YPb2Ge2 (P-3m1)

This crystal was derived from YAl2Ge2 (P-3m1) by replacing Al by Pb.

Structure relaxed by PBE in the program VASP. Relaxed separately: the machine-learned potential PET-MAD-S 1.6.

Computing times, on virtual CPUs of a shared server
Method | k-points | One run
PBE (VASP) | 10×10×6 | not given
r2SCAN (GPAW) | 10×10×6 | 6.3 min on 6 CPUs
PET-MAD-S 1.6 | n/a | under 1 s on 1 CPU
One run is the wall time to compute the 5-atom cell from scratch, at fixed geometry with those k-points, plus any analysis of its bands, orbitals and charges, which differs between methods.

The cell's proportions changed by 37% as it relaxed. The plasma energy is the unscreened one, from the bands' slopes on the Fermi surface, which was sampled on a fine grid of its own, and not on the k-mesh. It is not the plasmon's energy, which is shifted by transitions between bands. Among metals that have been measured, Drude fits to optical data mostly come within 10% of such values for simple and noble metals. They are up to about 40% lower for transition metals and their compounds, and lower still for strongly correlated ones. The mean over directions is a root mean square. Spin-orbit coupling can matter with Pb: in tests on metals with 5d elements, it lowered the plasma energy by 5% typically and 17% at most. The product ρλ of resistivity and mean free path follows from the Fermi surface alone, which was sampled on a fine grid of its own, and not on the k-mesh. It assumes one mean free path λ for all electrons, and gives neither ρ nor λ by itself. The smaller it is, the less resistivity a thin film's or wire's surfaces add. As a guide to real films it is rough: among metals that have been measured, fits to resistivity against thickness match it for some, and are larger for most, at times tenfold. The mean over directions is a harmonic one. Spin-orbit coupling can matter with Pb: in tests on W and Pt, it raised ρλ by 10 to 25%.

The crystal is trigonal (P-3m1). Its primitive cell in POSCAR format:
YPb2Ge2
1.0
4.2898 0 0
-2.1449 3.7151 0
0 0 9.0877
Pb Ge Y
2 2 1
Direct
0.6667 0.3333 0.3369
0.3333 0.6667 0.6631
0.6667 0.3333 0.8255
0.3333 0.6667 0.1745
0 0 0

Property | Method and value
Formation energy (eV/atom) | PBE gives −0.268, PET-MAD-S 1.6 gives −0.324
Volume per atom (Å³) | PBE gives 28.97, PET-MAD-S 1.6 gives 28.57
Drude plasma energy (mean over directions), in eV | PBE gives 4.01
Resistivity times mean free path, ρλ (mean over directions), in 10⁻¹⁶ Ω m² | PBE gives 22.1

It has no band gap in PBE, and the states at the Fermi level are mainly Ge p and Pb p. Local-orbital LDA in the program CP2K disagrees on the volume per atom, giving 26.05 Å³.

At 0 K, PET-MAD-S 1.6 finds almost no stiffness against one strain.